Relaxed structures: Y2FeC4

One point defect at a time was put into Y2FeC4: C vacancy (6-fold site); C vacancy (7-fold site); Fe-on-Y antisite. The perfect cell has 28 atoms. Its lattice was held, and the atoms relaxed.

Y2FeC4 (Ibam), relaxed in PBEsol:
{"group": "Ibam", "cell": {"a": 7.407, "b": 9.538, "c": 4.975}, "sites": [["C", "8j", 0.1626, 0.1287, 0], ["C", "8j", 0.1639, 0.4217, 0.5], ["Fe", "4b", 0, 0.5, 0.25], ["Y", "8j", 0.1577, 0.1442, 0.5]]}

Y2FeC4 (Ibam), relaxed in r2SCAN:
{"group": "Ibam", "cell": {"a": 7.433, "b": 9.675, "c": 5.01}, "sites": [["C", "8j", 0.163, 0.078, 0], ["C", "8j", 0.1648, 0.3712, 0.5], ["Fe", "4a", 0, 0, 0.25], ["Y", "8j", 0.1578, 0.3561, 0]]}

A neutral C vacancy (6-fold site) in Y2FeC4 (Ibam), 28-atom cell, relaxed in PBEsol:
27
Lattice="-3.7037 4.7689 2.4873 3.7037 4.7689 2.4873 3.7037 4.7689 -7.462" pbc="T T T"
C 2.53 5.512 -4.969
Y 2.536 8.175 -4.98
C 4.914 8.306 -4.976
C 6.196 8.794 -4.942
Fe 0.025 9.539 -3.737
C 1.196 3.539 -2.483
C 2.489 4.008 -2.519
Y 1.194 6.149 -2.482
Y 4.901 8.168 -2.5
C 2.536 8.311 -2.494
C 1.247 8.775 -2.496
C 4.945 10.767 -2.483
Y 2.558 10.903 -2.479
Fe 3.635 4.8 -1.219
Fe 0.026 9.491 -1.231
Y 1.191 3.369 0.014
C -1.232 3.562 0.002
C 2.49 5.599 -0.011
Y -1.382 6.119 -0.007
Y 2.577 8.15 0.002
C 1.228 10.263 0.011
C 2.52 10.736 0.025
Fe 3.633 4.838 1.213
C -2.481 5.525 2.473
C -1.182 5.99 2.46
Y 1.189 6.14 2.491
C 1.166 8.769 2.493

A neutral C vacancy (6-fold site) in Y2FeC4 (Ibam), 28-atom cell, relaxed in r2SCAN:
27
Lattice="-3.7164 4.8376 2.5049 3.7164 4.8376 2.5049 3.7164 4.8376 -7.5147" pbc="T T T"
C 2.545 5.591 -5.005
Y 2.542 8.295 -5.015
C 4.948 8.426 -5.012
C 6.225 8.923 -4.973
Fe 0.026 9.676 -3.764
C 1.215 3.594 -2.5
C 2.504 4.07 -2.54
Y 1.203 6.235 -2.497
Y 4.921 8.295 -2.519
C 2.532 8.432 -2.511
C 1.248 8.904 -2.512
C 4.977 10.922 -2.5
Y 2.568 11.057 -2.497
Fe 3.649 4.864 -1.226
Fe 0.026 9.631 -1.239
Y 1.199 3.423 0.016
C -1.25 3.608 0.002
C 2.515 5.684 -0.011
Y -1.421 6.206 -0.007
Y 2.588 8.271 0.002
C 1.23 10.408 0.011
C 2.516 10.893 0.026
Fe 3.647 4.903 1.219
C -2.492 5.599 2.491
C -1.199 6.077 2.477
Y 1.196 6.222 2.506
C 1.164 8.888 2.509

A neutral C vacancy (7-fold site) in Y2FeC4 (Ibam), 28-atom cell, relaxed in PBEsol:
27
Lattice="-3.7037 4.7689 2.4873 3.7037 4.7689 2.4873 3.7037 4.7689 -7.462" pbc="T T T"
C 2.528 5.543 -4.988
Y 2.56 8.156 -4.961
C 4.983 8.348 -4.972
C 6.289 8.786 -4.969
Fe 0.119 9.625 -3.762
C 1.215 3.56 -2.494
C 2.504 4.024 -2.496
Y 1.193 6.152 -2.48
Y 4.919 8.192 -2.493
C 2.541 8.324 -2.488
C 1.259 8.812 -2.454
C 4.933 10.777 -2.514
Y 2.563 10.927 -2.484
Fe 0.023 9.557 -1.25
Y 1.174 3.399 0.002
C -1.149 3.557 0.004
C 2.523 5.512 0.011
C 1.231 5.985 0.025
Y -1.147 6.167 0.005
Y 2.554 8.186 -0.012
C 1.221 10.299 0.006
C 2.51 10.785 0.005
Fe 0.022 9.509 1.256
C -2.443 5.617 2.477
Y 1.43 6.137 2.48
C 1.263 8.795 2.456
Fe 0.116 9.586 3.755

A neutral C vacancy (7-fold site) in Y2FeC4 (Ibam), 28-atom cell, relaxed in r2SCAN:
27
Lattice="-3.7164 4.8376 2.5049 3.7164 4.8376 2.5049 3.7164 4.8376 -7.5147" pbc="T T T"
C 2.54 5.617 -5.023
Y 2.565 8.279 -4.994
C 5.014 8.463 -5.008
C 6.316 8.906 -5.005
Fe 0.118 9.758 -3.791
C 1.232 3.612 -2.511
C 2.517 4.085 -2.512
Y 1.196 6.237 -2.497
Y 4.939 8.313 -2.51
C 2.533 8.444 -2.507
C 1.256 8.941 -2.468
C 4.963 10.933 -2.533
Y 2.569 11.078 -2.504
Fe 0.022 9.695 -1.259
Y 1.176 3.451 0.002
C -1.168 3.612 0.005
C 2.534 5.589 0.011
C 1.248 6.074 0.026
Y -1.155 6.253 0.008
Y 2.56 8.313 -0.014
C 1.219 10.447 0.005
C 2.504 10.941 0.005
Fe 0.022 9.649 1.265
C -2.468 5.702 2.494
Y 1.469 6.224 2.497
C 1.26 8.925 2.47
Fe 0.115 9.72 3.784

A neutral Fe-on-Y antisite in Y2FeC4 (Ibam), 28-atom cell, spin-polarized, relaxed in PBEsol:
28
Lattice="-3.7037 4.7689 2.4873 3.7037 4.7689 2.4873 3.7037 4.7689 -7.462" pbc="T T T"
C 4.947 8.327 -5.085
C 2.498 5.493 -4.992
Y 2.627 8.101 -5.044
C 6.22 8.757 -4.917
Fe 0.023 9.485 -3.715
Y 2.526 10.941 -2.575
C 2.464 4.042 -2.513
Y 1.125 6.179 -2.488
Y 4.886 8.164 -2.468
C 2.523 8.295 -2.483
C 1.247 8.784 -2.462
C 4.913 10.736 -2.502
C 1.182 3.619 -2.298
Fe -0.01 9.512 -1.237
Fe 0.815 3.95 -0.136
C -1.057 3.641 -0.025
C 2.461 5.413 0.041
C 1.186 5.964 -0.002
Y 2.534 8.141 0.031
C 1.195 10.265 0.036
C 2.459 10.773 0.008
Y -1.221 6.204 0.089
Fe -0.011 9.466 1.254
C -2.45 5.458 2.468
C -1.162 5.873 2.476
Y 1.199 6.097 2.465
C 1.312 8.741 2.48
Fe 0.015 9.412 3.746

A neutral Fe-on-Y antisite in Y2FeC4 (Ibam), 28-atom cell, spin-polarized, relaxed in r2SCAN (doubtful):
28
Lattice="-3.7164 4.8376 2.5049 3.7164 4.8376 2.5049 3.7164 4.8376 -7.5147" pbc="T T T"
Y 2.61 8.23 -5.051
C 4.966 8.45 -5.138
C 2.51 5.571 -5.032
C 6.233 8.902 -4.976
Fe 0.02 9.624 -3.752
Y 2.529 11.104 -2.586
C 2.481 4.105 -2.526
Y 1.137 6.257 -2.506
Y 4.904 8.287 -2.499
C 2.527 8.412 -2.498
C 1.252 8.91 -2.494
C 4.943 10.897 -2.514
C 1.208 3.654 -2.355
Fe 0 9.651 -1.253
C -1.119 3.627 -0.011
Fe 0.79 3.931 -0.046
C 2.487 5.503 0.023
C 1.199 5.994 0.002
Y 2.555 8.268 0.025
C 1.215 10.418 0.012
C 2.474 10.93 0.008
Y -1.242 6.309 0.094
Fe 0.01 9.62 1.249
C -2.446 5.556 2.508
C -1.17 5.984 2.501
Y 1.209 6.201 2.499
C 1.286 8.869 2.495
Fe 0.028 9.592 3.763
